Relaxed structures: Ta8V

In Ta8V, every Ta atom was replaced by Ti, Zr or Hf. Each began in the structure of Ta8V, and the atoms and the lattice relaxed within its symmetry.

Hf8V (I4/mmm), unstable to distortion according to a learned potential, relaxed in r2SCAN (VASP):
{"group": "I4/mmm", "cell": {"a": 10.913, "c": 3.199}, "sites": [["Hf", "8h", 0.1542, 0.1542, 0.5], ["Hf", "8i", 0, 0.3341, 0], ["V", "2a", 0, 0, 0]]}

Hf8V (I4/mmm), held on the lattice of Ta8V, relaxed in PBEsol (VASP):
{"group": "I4/mmm", "cell": {"a": 9.761, "c": 3.251}, "sites": [["Hf", "8h", 0.1578, 0.1578, 0.5], ["Hf", "8i", 0, 0.3329, 0], ["V", "2a", 0, 0, 0]]}
